Relaxed structures: MgZnO2

The amount of Ga in MgZnO2 was varied, by putting it in place of one Zn atom (site 2 of 2) in cells of 32 and 16 atoms. In each cell the atoms and the lattice relaxed.

Ga substituting for Zn (site 2 of 2) in MgZnO2 (P3m1), 12.5% Ga, relaxed in PBE (VASP):
{"group": "P3m1", "cell": {"a": 6.605, "c": 10.482}, "sites": [["Ga", "1a", 0, 0, 0.9991], ["Mg", "1a", 0, 0, 0.4987], ["Mg", "1c", "2/3", "1/3", 0.7446], ["Mg", "3d", 0.0002, 0.5001, 0.498], ["Mg", "3d", 0.1665, 0.3331, 0.7443], ["O", "1a", 0, 0, 0.1821], ["O", "1a", 0, 0, 0.6894], ["O", "1c", "2/3", "1/3", 0.4475], ["O", "1c", "2/3", "1/3", 0.9356], ["O", "3d", 0.0013, 0.5006, 0.6895], ["O", "3d", 0.1593, 0.3185, 0.9391], ["O", "3d", 0.1661, 0.3323, 0.4451], ["O", "3d", 0.5003, 0.0005, 0.1929], ["Zn", "1c", "2/3", "1/3", 0.2546], ["Zn", "3d", 0.1679, 0.3357, 0.2529], ["Zn", "3d", 0.5024, 0.0047, 0.0018]]}

Ga substituting for Zn (site 2 of 2) in MgZnO2 (P3m1), 25% Ga, relaxed in PBE (VASP):
16
Lattice="3.3243 0 0 -1.6622 2.879 0 0 0 20.8854" pbc="T T T"
O 1.662 0.96 1.931
Zn 0 0 2.671
O 0 0 4.654
Mg 1.662 0.96 5.249
O 1.662 0.96 7.229
Mg 0 0 7.849
O 0 0 9.843
Zn 1.662 0.96 10.473
O 1.662 0.96 12.511
Zn 0 0 13.066
O 0 0 15.128
Mg 1.662 0.96 15.576
O 1.662 0.96 17.613
Mg 0 0 18.09
O 0 0 20.213
Ga 1.662 0.96 20.872
